Relaxed structures: AgIn2

In AgIn2, one Ag atom in 8 was replaced by Ni, Pt or Bi. All runs used one cell of 24 atoms, in which the atoms and the lattice relaxed.

AgIn2 (I4/mcm), relaxed in r2SCAN (VASP):
{"group": "I4/mcm", "cell": {"a": 6.927, "c": 5.613}, "sites": [["Ag", "4a", 0, 0, 0.25], ["In", "8h", 0.1548, 0.3452, 0]]}

AgIn2 (I4/mcm), relaxed in PBEsol (VASP):
{"group": "I4/mcm", "cell": {"a": 6.856, "c": 5.556}, "sites": [["Ag", "4a", 0, 0, 0.25], ["In", "8h", 0.155, 0.345, 0]]}

AgIn2 (I4/mcm), relaxed in BEEF-vdW (VASP):
{"group": "I4/mcm", "cell": {"a": 7.128, "c": 5.799}, "sites": [["Ag", "4a", 0, 0, 0.25], ["In", "8h", 0.1548, 0.3452, 0]]}

Ni substituting for Ag in AgIn2 (I4/mcm), 1 in 8, relaxed in r2SCAN (VASP):
{"group": "I422", "cell": {"a": 9.688, "c": 11.199}, "sites": [["Ag", "2b", 0, 0, 0.5], ["Ag", "4c", 0, 0.5, 0], ["Ag", "4d", 0, 0.5, 0.25], ["Ag", "4e", 0, 0, 0.2489], ["In", "16k", 0.0902, 0.2396, 0.8825], ["In", "16k", 0.0977, 0.2499, 0.3733], ["Ni", "2a", 0, 0, 0]]}

Ni substituting for Ag in AgIn2 (I4/mcm), 1 in 8, relaxed in PBEsol (VASP):
{"group": "I422", "cell": {"a": 9.6, "c": 11.074}, "sites": [["Ag", "2b", 0, 0, 0.5], ["Ag", "4c", 0, 0.5, 0], ["Ag", "4d", 0, 0.5, 0.25], ["Ag", "4e", 0, 0, 0.2476], ["In", "16k", 0.0909, 0.2412, 0.8819], ["In", "16k", 0.0968, 0.2497, 0.3733], ["Ni", "2a", 0, 0, 0]]}

Ni substituting for Ag in AgIn2 (I4/mcm), 1 in 8, relaxed in BEEF-vdW (VASP):
{"group": "I422", "cell": {"a": 9.951, "c": 11.542}, "sites": [["Ag", "2b", 0, 0, 0.5], ["Ag", "4c", 0, 0.5, 0], ["Ag", "4d", 0, 0.5, 0.25], ["Ag", "4e", 0, 0, 0.2485], ["In", "16k", 0.0897, 0.2397, 0.8822], ["In", "16k", 0.0974, 0.2497, 0.3735], ["Ni", "2a", 0, 0, 0]]}

Pt substituting for Ag in AgIn2 (I4/mcm), 1 in 8, relaxed in r2SCAN (VASP):
{"group": "I422", "cell": {"a": 9.718, "c": 11.256}, "sites": [["Ag", "2b", 0, 0, 0.5], ["Ag", "4c", 0, 0.5, 0], ["Ag", "4d", 0, 0.5, 0.25], ["Ag", "4e", 0, 0, 0.2544], ["In", "16k", 0.0908, 0.2435, 0.8786], ["In", "16k", 0.099, 0.2507, 0.3744], ["Pt", "2a", 0, 0, 0]]}

Pt substituting for Ag in AgIn2 (I4/mcm), 1 in 8, relaxed in PBEsol (VASP):
{"group": "I422", "cell": {"a": 9.627, "c": 11.13}, "sites": [["Ag", "2b", 0, 0, 0.5], ["Ag", "4c", 0, 0.5, 0], ["Ag", "4d", 0, 0.5, 0.25], ["Ag", "4e", 0, 0, 0.2535], ["In", "16k", 0.0919, 0.2445, 0.8781], ["In", "16k", 0.0976, 0.2506, 0.3746], ["Pt", "2a", 0, 0, 0]]}

Pt substituting for Ag in AgIn2 (I4/mcm), 1 in 8, relaxed in BEEF-vdW (VASP):
{"group": "I422", "cell": {"a": 9.981, "c": 11.6}, "sites": [["Ag", "2b", 0, 0, 0.5], ["Ag", "4c", 0, 0.5, 0], ["Ag", "4d", 0, 0.5, 0.25], ["Ag", "4e", 0, 0, 0.2535], ["In", "16k", 0.0909, 0.2429, 0.8789], ["In", "16k", 0.0983, 0.2504, 0.3745], ["Pt", "2a", 0, 0, 0]]}

Bi substituting for Ag in AgIn2 (I4/mcm), 1 in 8, relaxed in r2SCAN (VASP):
{"group": "I422", "cell": {"a": 9.859, "c": 11.613}, "sites": [["Ag", "2b", 0, 0, 0.5], ["Ag", "4c", 0, 0.5, 0], ["Ag", "4d", 0, 0.5, 0.25], ["Ag", "4e", 0, 0, 0.2596], ["Bi", "2a", 0, 0, 0], ["In", "16k", 0.0938, 0.2522, 0.3782], ["In", "16k", 0.1018, 0.2621, 0.8655]]}

Bi substituting for Ag in AgIn2 (I4/mcm), 1 in 8, relaxed in PBEsol (VASP):
{"group": "I422", "cell": {"a": 9.768, "c": 11.45}, "sites": [["Ag", "2b", 0, 0, 0.5], ["Ag", "4c", 0, 0.5, 0], ["Ag", "4d", 0, 0.5, 0.25], ["Ag", "4e", 0, 0, 0.2587], ["Bi", "2a", 0, 0, 0], ["In", "16k", 0.0941, 0.2517, 0.3776], ["In", "16k", 0.1006, 0.2617, 0.8664]]}

Bi substituting for Ag in AgIn2 (I4/mcm), 1 in 8, relaxed in BEEF-vdW (VASP):
{"group": "I422", "cell": {"a": 10.309, "c": 11.662}, "sites": [["Ag", "2b", 0, 0, 0.5], ["Ag", "4c", 0, 0.5, 0], ["Ag", "4d", 0, 0.5, 0.25], ["Ag", "4e", 0, 0, 0.2583], ["Bi", "2a", 0, 0, 0], ["In", "16k", 0.0928, 0.2506, 0.3741], ["In", "16k", 0.1038, 0.2617, 0.8717]]}
